Computed properties of Li2AgIn (Fm-3m)

This crystal was derived from Li2AgSn (Fm-3m) by replacing Sn by In.

Method
GPAW relaxed the cell in PBEsol, with GPAW's PBE PAW data sets, plane waves to 550 eV, Gaussian smearing of 0.1 eV. A copy was also relaxed with the machine-learned potential PET-OMAD-S and r2SCAN (GPAW).

Computing times, on virtual CPUs of a shared Intel Xeon server
Method | k-points | One run
PBEsol (GPAW) | 10×10×10 | 31 s on 2 CPUs
r2SCAN (GPAW) | 10×10×10 | 62 s on 2 CPUs
PET-OMAD-S | n/a | under 1 s on 1 CPU
One run is the wall time to compute the 4-atom cell from scratch, at fixed geometry with those k-points, plus any analysis of its bands, orbitals and charges, which differs between methods.

The density of states is a broadened average over interpolated bands, and can be 20% or more from the value at the Fermi level itself.

Structure
The crystal is cubic (Fm-3m). Its primitive cell in JSON:
{"lattice_angstrom": [[0.0, 3.2023, 3.2023], [3.2023, 0.0, 3.2023], [3.2023, 3.2023, 0.0]], "species": ["Li", "Li", "Ag", "In"], "fractional": [[0.75, 0.75, 0.75], [0.25, 0.25, 0.25], [0.0, 0.0, 0.0], [0.5, 0.5, 0.5]]}

Properties
Property | Method and value
Formation energy (eV/atom) | PBEsol gives −0.260, PET-OMAD-S gives −0.255
Volume per atom (Å³) | PBEsol gives 16.42, PET-OMAD-S gives 16.34, r2SCAN gives 16.90
Bulk modulus (GPa) | PBEsol gives 45, PET-OMAD-S gives 42, r2SCAN gives 40
Density of states at E_F (states/eV per atom) | PBEsol gives 0.30, r2SCAN gives 0.29
Shear modulus (GPa) | PBEsol gives 20, PET-OMAD-S gives 18, r2SCAN gives 19
Highest phonon at Γ (cm⁻¹) | PBEsol gives 371, PET-OMAD-S gives 373

It has no band gap in PBEsol.

Experiment
A sample of this composition has been made, with a cell that fits F-43m (Dmytriv et al., 2024).

Stability
At 0 K, PBEsol finds no imaginary vibration at the zone centre.